Relaxed structures: SrLaO4

In SrLaO4, every La atom was replaced by Y, Gd or Lu. Each began in the structure of SrLaO4, and the atoms and the lattice relaxed within its symmetry.

SrLaO4 (Cm), relaxed in PBEsol (our DFT code):
{"group": "Cm", "cell": {"a": 6.951, "b": 4.051, "c": 6.756, "beta": 96.6}, "sites": [["La", "2a", 0.3823, 0, 0.4312], ["O", "2a", 0.0416, 0, 0.3764], ["O", "2a", 0.1199, 0.5, 0.7687], ["O", "2a", 0.2671, 0.5, 0.6515], ["O", "2a", 0.3469, 0, 0.0939], ["Sr", "2a", 0.0006, 0, 0.9934]]}

SrLaO4 (Cm), relaxed in WC (SIESTA):
{"group": "Cm", "cell": {"a": 6.962, "b": 4.084, "c": 6.729, "beta": 96.46}, "sites": [["La", "2a", 0.3826, 0, 0.4337], ["O", "2a", 0.041, 0, 0.376], ["O", "2a", 0.1186, 0.5, 0.7712], ["O", "2a", 0.2667, 0.5, 0.6489], ["O", "2a", 0.3482, 0, 0.0927], ["Sr", "2a", 0.0012, 0, 0.9924]]}

SrYO4 (Cm), relaxed in r2SCAN (our DFT code):
{"group": "Cm", "cell": {"a": 6.727, "b": 3.9, "c": 6.757, "beta": 97.11}, "sites": [["O", "2a", 0.0463, 0, 0.3917], ["O", "2a", 0.112, 0.5, 0.7538], ["O", "2a", 0.2685, 0.5, 0.6425], ["O", "2a", 0.3486, 0, 0.1073], ["Sr", "2a", 0, 0, 0.9916], ["Y", "2a", 0.3829, 0, 0.4282]]}

SrYO4 (Cm), relaxed in HSE06 (our DFT code):
{"group": "Cm", "cell": {"a": 6.768, "b": 3.839, "c": 7.057, "beta": 96.53}, "sites": [["O", "2a", 0.1515, 0.5, 0.8916], ["O", "2a", 0.2257, 0, 0.3278], ["O", "2a", 0.4045, 0, 0.2712], ["O", "2a", 0.4489, 0.5, 0.61], ["Sr", "2a", 0.4937, 0.5, 0.997], ["Y", "2a", 0.1173, 0.5, 0.5873]]}

SrGdO4 (Cm), spin-polarized, relaxed in r2SCAN (our DFT code):
{"group": "Cm", "cell": {"a": 6.71, "b": 3.992, "c": 6.967, "beta": 98.28}, "sites": [["Gd", "2a", 0.3911, 0, 0.4162], ["O", "2a", 0.0493, 0, 0.3868], ["O", "2a", 0.1129, 0.5, 0.7573], ["O", "2a", 0.2645, 0.5, 0.652], ["O", "2a", 0.3477, 0, 0.1036], ["Sr", "2a", 0.4928, 0.5, 0.999]]}

SrGdO4 (Cm), spin-polarized, relaxed in HSE06 (our DFT code):
{"group": "Cm", "cell": {"a": 6.939, "b": 3.873, "c": 7.054, "beta": 96.51}, "sites": [["Gd", "2a", 0.1212, 0.5, 0.5875], ["O", "2a", 0.1554, 0.5, 0.8951], ["O", "2a", 0.2243, 0, 0.329], ["O", "2a", 0.3935, 0, 0.2632], ["O", "2a", 0.4522, 0.5, 0.6153], ["Sr", "2a", 0.495, 0.5, 0.9949]]}

SrLuO4 (Cm), relaxed in r2SCAN (our DFT code):
{"group": "Cm", "cell": {"a": 6.763, "b": 3.762, "c": 6.71, "beta": 95.77}, "sites": [["Lu", "2a", 0.1214, 0.5, 0.5722], ["O", "2a", 0.1551, 0.5, 0.8866], ["O", "2a", 0.2215, 0, 0.3493], ["O", "2a", 0.3977, 0, 0.2662], ["O", "2a", 0.4519, 0.5, 0.6036], ["Sr", "2a", 0.494, 0.5, 0.0072]]}

SrLuO4 (Cm), relaxed in HSE06 (our DFT code):
{"group": "Cm", "cell": {"a": 6.677, "b": 3.79, "c": 7.051, "beta": 96.54}, "sites": [["Lu", "2a", 0.1161, 0.5, 0.5885], ["O", "2a", 0.1498, 0.5, 0.8877], ["O", "2a", 0.2265, 0, 0.3282], ["O", "2a", 0.4092, 0, 0.2752], ["O", "2a", 0.4471, 0.5, 0.6067], ["Sr", "2a", 0.4929, 0.5, 0.9988]]}

SrLuO4 (Cm), relaxed in WC (SIESTA):
{"group": "Cm", "cell": {"a": 6.803, "b": 3.741, "c": 6.614, "beta": 94.9}, "sites": [["Lu", "2a", 0.1245, 0.5, 0.5686], ["O", "2a", 0.154, 0.5, 0.8875], ["O", "2a", 0.2196, 0, 0.3485], ["O", "2a", 0.4023, 0, 0.2684], ["O", "2a", 0.4525, 0.5, 0.6041], ["Sr", "2a", 0.4888, 0.5, 0.0079]]}

SrGdO4 (Cm), held on the lattice of SrLaO4, spin-polarized, relaxed in PBEsol (our DFT code):
{"group": "Cm", "cell": {"a": 6.95, "b": 4.051, "c": 6.756, "beta": 96.6}, "sites": [["Gd", "2a", 0.3817, 0, 0.4221], ["O", "2a", 0.0461, 0, 0.3876], ["O", "2a", 0.1097, 0.5, 0.7488], ["O", "2a", 0.2681, 0.5, 0.6505], ["O", "2a", 0.3488, 0, 0.1033], ["Sr", "2a", 0.004, 0, 0.0027]]}

SrGdO4 (Cm), held on the lattice of SrLaO4, spin-polarized, relaxed in r2SCAN (our DFT code):
{"group": "Cm", "cell": {"a": 6.994, "b": 4.094, "c": 6.812, "beta": 96.83}, "sites": [["Gd", "2a", 0.3822, 0, 0.4162], ["O", "2a", 0.0468, 0, 0.3874], ["O", "2a", 0.1118, 0.5, 0.7514], ["O", "2a", 0.2682, 0.5, 0.6566], ["O", "2a", 0.3482, 0, 0.1003], ["Sr", "2a", 0.0012, 0, 0.0032]]}

SrGdO4 (Cm), held on the lattice of SrLaO4, spin-polarized, relaxed in HSE06 (our DFT code):
{"group": "Cm", "cell": {"a": 7.011, "b": 4.051, "c": 7.092, "beta": 96.76}, "sites": [["Gd", "2a", 0.3817, 0, 0.4098], ["O", "2a", 0.0481, 0, 0.3824], ["O", "2a", 0.1049, 0.5, 0.7364], ["O", "2a", 0.2727, 0.5, 0.6715], ["O", "2a", 0.3478, 0, 0.1053], ["Sr", "2a", 0.0032, 0, 0.0096]]}
